Relaxed structures: TiP2S6

One point defect at a time was put into TiP2S6: S vacancy (site 2 of 3); Ti vacancy. The perfect cell has 36 atoms. Its lattice was held, and the atoms relaxed.

TiP2S6 (Fdd2), relaxed in r2SCAN (VASP):
{"group": "Fdd2", "cell": {"a": 7.9, "b": 11.249, "c": 21.139}, "sites": [["P", "16b", 0.109, 0.4376, 0.9376], ["S", "16b", 0.0159, 0.2837, 0.1144], ["S", "16b", 0.018, 0.2712, 0.9274], ["S", "16b", 0.0294, 0.228, 0.7714], ["Ti", "8a", 0, 0, 0.6009]]}

A neutral S vacancy (site 2 of 3) in TiP2S6 (Fdd2), 36-atom cell, relaxed in r2SCAN (VASP):
35
Lattice="7.9005 0 0 0 11.2487 0 0 5.6243 10.5694" pbc="T T T"
S 2.241 0.258 0.431
S 6.148 5.841 0.426
S 5.752 10.991 0.389
S 1.734 5.378 0.484
Ti 4.009 11.28 2.122
Ti 7.846 5.556 2.206
S 3.93 2.449 2.359
S 7.782 8.047 2.391
S 4.098 8.835 2.393
S 0.218 3.218 2.644
S 2.166 11.055 3.708
S 5.84 11.487 3.717
S 6.023 5.353 3.754
S 1.807 5.88 3.797
P 5.165 2.138 3.927
P 1.115 7.765 3.938
P 2.849 9.164 3.931
P 6.871 3.536 4.264
S 0.248 8.267 5.715
S 3.724 8.721 5.713
S 4.135 13.728 5.683
Ti 1.981 8.472 7.388
Ti 5.612 13.97 7.528
S 5.955 5.126 7.588
S 1.844 6.021 7.675
S 2.136 10.889 7.732
S 5.803 11.575 7.663
S 7.641 13.841 8.896
S 3.842 8.186 8.993
S 0.171 8.69 9.024
S 3.982 14.282 9.143
P 4.808 4.919 9.236
P 3.082 6.338 9.218
P 7.039 11.934 9.236
P 0.891 10.561 9.278

A neutral S vacancy (site 2 of 3) in TiP2S6 (Fdd2), 36-atom cell, relaxed in PBEsol (VASP):
35
Lattice="7.8176 0 0 0 11.2872 0 0 5.6436 10.5016" pbc="T T T"
S 2.223 0.27 0.424
S 5.707 10.994 0.385
S 6.082 5.879 0.452
S 1.709 5.325 0.552
Ti 3.979 11.306 2.089
Ti 7.745 5.558 2.228
S 3.858 2.423 2.32
S 7.658 8.022 2.37
S 4.1 8.884 2.361
S 0.276 3.256 2.752
S 2.124 11.101 3.636
S 5.879 5.353 3.711
S 5.803 11.509 3.66
S 1.773 5.884 3.804
P 5.097 2.118 3.893
P 1.098 7.786 3.917
P 2.823 9.212 3.889
P 6.751 3.568 4.305
S 0.241 8.316 5.698
S 3.694 8.8 5.689
S 4.057 13.694 5.659
Ti 1.968 8.527 7.347
Ti 5.573 14.037 7.44
S 5.944 5.128 7.503
S 1.792 6.094 7.593
S 5.736 11.653 7.604
S 2.19 10.915 7.725
S 7.571 13.921 8.834
S 3.827 8.229 8.918
S 0.138 8.734 8.929
S 3.924 14.331 9.029
P 4.768 4.923 9.145
P 3.055 6.376 9.132
P 0.893 10.591 9.241
P 6.978 12.006 9.184

A neutral Ti vacancy in TiP2S6 (Fdd2), 36-atom cell, relaxed in r2SCAN (VASP):
{"group": "C2", "cell": {"a": 11.249, "b": 21.139, "c": 7.9, "beta": 90.0}, "sites": [["P", "4c", 0.0584, 0.5685, 0.3861], ["P", "4c", 0.0874, 0.046, 0.9227], ["P", "4c", 0.1714, 0.8187, 0.1422], ["P", "4c", 0.1854, 0.3171, 0.6569], ["S", "4c", 0.0113, 0.4846, 0.2798], ["S", "4c", 0.0188, 0.8176, 0.2489], ["S", "4c", 0.0188, 0.3317, 0.7432], ["S", "4c", 0.0355, 0.6424, 0.2279], ["S", "4c", 0.0437, 0.1049, 0.7337], ["S", "4c", 0.1166, 0.9488, 0.8423], ["S", "4c", 0.2097, 0.2281, 0.5588], ["S", "4c", 0.2146, 0.3845, 0.482], ["S", "4c", 0.2292, 0.5746, 0.4568], ["S", "4c", 0.2303, 0.0826, 0.0375], ["S", "4c", 0.2305, 0.7382, 0.0162], ["S", "4c", 0.2379, 0.9037, 0.9954], ["Ti", "2b", 0, 0.4036, 0.5], ["Ti", "4c", 0.2487, 0.1518, 0.7773]]}

A neutral Ti vacancy in TiP2S6 (Fdd2), 36-atom cell, relaxed in PBEsol (VASP):
{"group": "C2", "cell": {"a": 11.287, "b": 21.003, "c": 7.818, "beta": 90.0}, "sites": [["P", "4c", 0.0589, 0.5688, 0.3848], ["P", "4c", 0.0876, 0.0463, 0.923], ["P", "4c", 0.1693, 0.819, 0.1436], ["P", "4c", 0.1857, 0.317, 0.6554], ["S", "4c", 0.0108, 0.4837, 0.2791], ["S", "4c", 0.016, 0.8184, 0.2515], ["S", "4c", 0.0202, 0.3331, 0.7468], ["S", "4c", 0.0385, 0.6431, 0.2222], ["S", "4c", 0.0458, 0.1052, 0.7292], ["S", "4c", 0.1163, 0.9481, 0.8415], ["S", "4c", 0.2082, 0.2266, 0.5591], ["S", "4c", 0.2121, 0.384, 0.4737], ["S", "4c", 0.2281, 0.7377, 0.016], ["S", "4c", 0.2287, 0.0841, 0.0428], ["S", "4c", 0.231, 0.574, 0.4532], ["S", "4c", 0.2376, 0.9035, 0.9966], ["Ti", "2b", 0, 0.4033, 0.5], ["Ti", "4c", 0.248, 0.1513, 0.7802]]}
